Magnetic moments of NaMn4Co3O12 (Im-3)

The starting structure is that of NaMn7O12 (Im-3), with the Mn on one of its sites replaced by Co.

VASP relaxed the atoms and the lattice in PBE+U, with PBE PAW potentials (O, Na_pv, Mn_pv, Co), a 520 eV cutoff, Gaussian smearing of 0.05 eV, U = 3.9 eV on Mn d, U = 3.32 eV on Co d and 5×5×5 k-points along the computed cell's own vectors. r2SCAN was run once at that geometry, with no U, from the same starting spins. The spins are collinear and spin–orbit coupling is left out, so no moment has an orbital part. An atom's moment is the part within a sphere round it, so the atoms' moments needn't add up to the cell's. In a test, such moments on V to Ni lay typically 0.2 to 0.4 μB from measured ordered moments. In a test, a search of spin orders like the one below ended with antiparallel spins for three in four known antiferromagnets, and with parallel ones for seven in eight ferromagnets.

Computing times, on virtual CPUs of a shared Intel Xeon server
Method | k-points | Work | Runs | Total CPU time
PBE+U (VASP) | 5×5×5 | 1 cell of 20 atoms, relaxed | 11 | 12 h
r2SCAN (VASP) | 5×5×5 | 1 cell of 20 atoms, fixed geometry | 1 | 20 min
A total includes any relaxation, mostly from another method's geometry, and further runs for band edges, spin states, other properties or references, whose cells and meshes can differ.

In a metal, r2SCAN tends to overstate moments. The PBE+U formation energy is against the pure elements, each relaxed by the same method but with no U on Mn or Co. It includes the fitted corrections of Wang et al. (2021) that the Materials Project uses: −0.687 eV for each O, −1.668 eV for each Mn and −1.638 eV for each Co. In a test on known compounds, such values lay typically 0.05 eV per atom from measured enthalpies, and over 0.18 in one case of ten. It doesn't show whether the crystal is stable against other compounds.

The crystal is cubic (Im-3). Its 20-atom cell in JSON:
{"lattice_angstrom": [[-3.6795, 3.6795, 3.6795], [3.6795, -3.6795, 3.6795], [3.6795, 3.6795, -3.6795]], "species": ["O", "O", "O", "O", "O", "O", "O", "O", "O", "O", "O", "O", "Na", "Mn", "Mn", "Mn", "Mn", "Co", "Co", "Co"], "fractional": [[0.8225, 0.1373, 0.3149], [0.8225, 0.5076, 0.6851], [0.8627, 0.6851, 0.1775], [0.4924, 0.3149, 0.1775], [0.3149, 0.8225, 0.1373], [0.1775, 0.8627, 0.6851], [0.6851, 0.8225, 0.5076], [0.1775, 0.4924, 0.3149], [0.1373, 0.3149, 0.8225], [0.3149, 0.1775, 0.4924], [0.6851, 0.1775, 0.8627], [0.5076, 0.6851, 0.8225], [0.0, 0.0, 0.0], [0.5, 0.0, 0.0], [0.0, 0.5, 0.0], [0.5, 0.5, 0.5], [0.0, 0.0, 0.5], [0.0, 0.5, 0.5], [0.5, 0.5, 0.0], [0.5, 0.0, 0.5]]}

Spin moments in μB, in the same order of atoms:
PBE+U: −0.08 −0.08 −0.08 −0.08 −0.08 −0.08 −0.08 −0.08 −0.08 −0.08 −0.08 −0.08 0.00 3.58 3.58 3.58 3.58 2.09 2.09 2.09
r2SCAN: 0.00 0.00 0.00 0.00 0.00 0.00 0.00 0.00 0.00 0.00 0.00 0.00 0.00 3.33 3.33 3.33 3.33 2.08 2.08 2.08

Property | Method and value
Net spin moment of the 20-atom cell | PBE+U gives 20.00 μB, r2SCAN gives 20.00 μB
Formation energy | PBE+U gives −1.650 eV/atom
Volume | PBE+U gives 9.96 Å³ per atom

In PBE+U the state given has parallel spins, and no gap or one of under 0.1 eV. Its spins started with sizes of 5 μB on Mn and 0.6 μB on Co. The crystal was first relaxed from a start with parallel spins, and two other patterns of signs were then tried at that geometry. The first state is the one given. The nearest other had antiparallel spins that don't cancel, with a net moment of 8.00 μB for this cell, and lay 13 meV per atom of Co or Mn above it. An order that wasn't tried may lie lower. The relaxation kept the symmetry of the atoms and their starting spins. Any distortions of under 0.02 Å were then averaged out.